Computed properties of Co3Ni5Si3Ge (Pm)

The starting structure is that of Ni2Si (Pnma), with 3/8 of the Ni replaced by Co and 1/4 of the Si replaced by Ge in one ordered arrangement.

How was it computed?
PBEsol: plane-wave DFT (VASP), gave the structure
PET-OMat-S: machine-learned potential, relaxed for itself

Computing times, on virtual CPUs of a shared server
Method | k-points | One run
PBEsol (VASP) | 6×9×5 | 2.4 min on 4 CPUs
TPSS (VASP) | 6×9×5 | 3.6 min on 8 CPUs
PET-OMat-S | n/a | under 1 s on 1 CPU
One run is the wall time to compute the 12-atom cell from scratch, at fixed geometry with those k-points, plus any analysis of its bands, orbitals and charges, which differs between methods.

The density of states is a broadened average over interpolated bands, and can be 20% or more from the value at the Fermi level itself. The properties listed below are for a state with no moment on Co or Ni. The k-mesh alone can make changes of about 3% in the density of states, so its trend here is hardly resolved.

Where are the atoms?
Monoclinic, Pm (No. 6), with a = 4.931 Å, b = 3.691 Å, c = 7.053 Å, β = 90.1°
Si 1a (0.286, 0, 0.612), 1b (0.708, 1/2, 0.390), 1b (0.206, 1/2, 0.108)
Co 1b (0.051, 1/2, 0.787), 1b (2/3, 1/2, 0.069), 1a (0.827, 0, 0.558)
Ni 1a (0.455, 0, 0.291), 1b (0.542, 1/2, 0.707), 1a (0.959, 0, 0.216), 1a (0.330, 0, 0.938), 1b (0.170, 1/2, 0.435)
Ge 1a (0.799, 0, 0.889)

What is known of its stability?
At 0 K, PET-OMat-S finds no imaginary vibration in a supercell of 48 atoms.

What does the calculation predict?
Property | Method and value
Formation energy (eV/atom) | PBEsol gives −0.522, PET-OMat-S gives −0.436
Volume per atom (Å³) | PBEsol gives 10.70, PET-OMat-S gives 11.06
Bulk modulus (GPa) | PET-OMat-S gives 195
Density of states within 0.4 eV of E_F (states/eV per atom) | PBEsol gives 0.63

It has no band gap in PBEsol, and the states at the Fermi level are mainly Co d and Ni d. The tight-binding model GFN1-xTB disagrees on the bulk modulus, giving 101 GPa.